Cubic Sr2WVO6 from first principles

The starting structure is Materials Project mp-1519311.

Method
VASP relaxed the atoms and the lattice in PBE+U, with PBE PAW potentials (O, V_pv, Sr_sv, W_sv), a 520 eV cutoff, Gaussian smearing of 0.05 eV, U = 3.25 eV on V d, U = 6.2 eV on W d and 4×4×3 k-points along the computed cell's own vectors. r2SCAN was run once at that geometry, with no U, from the same starting spins. The spins are collinear and spin–orbit coupling is left out, so no moment has an orbital part. An atom's moment is the part within a sphere round it, so the atoms' moments needn't add up to the cell's. In a test, such moments on V to Ni lay typically 0.2 to 0.4 μB from measured ordered moments. In a test, a search of spin orders like the one below ended with antiparallel spins for three in four known antiferromagnets, and with parallel ones for seven in eight ferromagnets.

Computing times, on virtual CPUs of a shared Intel Xeon server
Method | k-points | Work | Runs | Total CPU time
PBE+U (VASP) | 4×4×3 | 1 cell of 20 atoms, relaxed | 10 | 88 min
r2SCAN (VASP) | 4×4×3 | 1 cell of 20 atoms, fixed geometry | 1 | 22 min
A total includes any relaxation, mostly from another method's geometry, and further runs for band edges, spin states, other properties or references, whose cells and meshes can differ.

A machine-learned potential finds that the relaxed structure, once disturbed, distorts and gains about 12 meV per atom or more. The PBE+U formation energy is against the pure elements, each relaxed by the same method but with no U on V or W. It includes the fitted corrections of Wang et al. (2021) that the Materials Project uses: −0.687 eV for each O, −1.700 eV for each V and −4.438 eV for each W. In a test on known compounds, such values lay typically 0.05 eV per atom from measured enthalpies, and over 0.18 in one case of ten. It doesn't show whether the crystal is stable against other compounds.

Structure
The crystal is cubic (Fm-3m). Its 20-atom cell in extended XYZ format, in Å:
20
Lattice="0 4.0376 -4.0376 0 -4.0376 -4.0376 -8.0752 0 0" pbc="T T T"
O -5.988 0 0
O -2.088 0 0
O -4.038 2.088 -4.038
O -4.038 -2.088 -4.038
O -4.038 0 -1.95
O -4.038 0 -6.125
O -1.95 0 -4.038
O -6.125 0 -4.038
O 0 -1.95 -4.038
O 0 1.95 -4.038
O 0 0 -5.988
O 0 0 -2.088
V 0 0 0
V -4.038 0 -4.038
Sr -6.056 -2.019 -2.019
Sr -2.019 -2.019 -2.019
Sr -2.019 2.019 -2.019
Sr -6.056 2.019 -2.019
W -4.038 0 0
W 0 0 -4.038

Spin moments in μB, in the same order of atoms:
PBE+U: −0.02 −0.02 0.01 0.01 0.01 0.01 0.02 0.02 −0.01 −0.01 −0.01 −0.01 2.45 −2.45 0.00 0.00 0.00 0.00 −0.08 0.08
r2SCAN: −0.03 −0.03 0.01 0.01 0.01 0.01 0.03 0.03 −0.01 −0.01 −0.01 −0.01 2.22 −2.22 0.00 0.00 0.00 0.00 −0.09 0.09

Results
Net spin moment of the 20-atom cell: PBE+U gives 0.00 μB, r2SCAN gives 0.00 μB
Formation energy: PBE+U gives −2.812 eV/atom
Volume: PBE+U gives 13.16 Å³ per atom

In PBE+U the state given has antiparallel spins that cancel, and a gap at the computed k-points. Its spins started with sizes of 3 μB on V. The cell was doubled to hold this order. The crystal was first relaxed from a start with parallel spins, and two other patterns of signs were then tried at that geometry. The lower lay 56 meV per atom of V below the first state, so it was relaxed in its turn and is the one given. The first had parallel spins, with a net moment of 6.00 μB for this cell. An order that wasn't tried may lie lower. The relaxation kept the symmetry of the atoms and their starting spins. Any distortions of under 0.02 Å were then averaged out.